Computed properties of Sc3NbN4 (Pm-3m)

This crystal was modelled from HfN (Fm-3m) by replacing 75% of the Hf by Sc in an ordered pattern, then replacing Hf by Nb.

The geometry is from PBEsol (our DFT code, 420 eV cutoff) under symmetry constraints. Values from the machine-learned potential PET-OMAD-S, r2SCAN (our DFT code) and PBE (GPAW) follow a separate relaxation.

Computing times, on virtual CPUs of a shared Intel Xeon (Granite Rapids) server
Method | k-points | One run
PBEsol (our DFT code) | 8×8×8 | 25 s on 1 CPU
PBE (GPAW) | 8×8×8 | not given
r2SCAN (our DFT code) | 8×8×8 | 23 s on 1 CPU
PET-OMAD-S | n/a | under 1 s on 1 CPU
One run is the wall time to compute the 8-atom cell from scratch, at fixed geometry with those k-points, plus any analysis of its bands, orbitals and charges, which differs between methods.

The density of states is a broadened average over interpolated bands, and can be 20% or more from the value at the Fermi level itself.

The crystal is cubic (Pm-3m). Its primitive cell in extended XYZ format, in Å:
8
Lattice="0 0 4.4202 4.4202 0 0 0 4.4202 0" pbc="T T T"
N 2.21 2.21 2.21
N 0 0 2.21
N 2.21 0 0
N 0 2.21 0
Sc 0 0 0
Sc 2.21 2.21 0
Sc 0 2.21 2.21
Nb 2.21 0 2.21

Property | PBEsol | PET-OMAD-S | r2SCAN | PBE
Formation energy (eV/atom) | −1.926 | −1.944 | −1.994 | n/a
Volume per atom (Å³) | 10.80 | 10.77 | 11.03 | 11.08
Bulk modulus (GPa) | 248 | 230 | 245 | n/a
Density of states at E_F (states/eV per atom) | 0.20 | n/a | 0.20 | 0.21
Shear modulus (GPa) | 184 | 176 | 185 | n/a
Highest phonon at Γ (cm⁻¹) | 537 | 554 | 544 | n/a

It has no band gap in PBEsol, and the states at the Fermi level are mainly Sc d and Nb d.

At 0 K, PBEsol finds no imaginary vibration at the zone centre.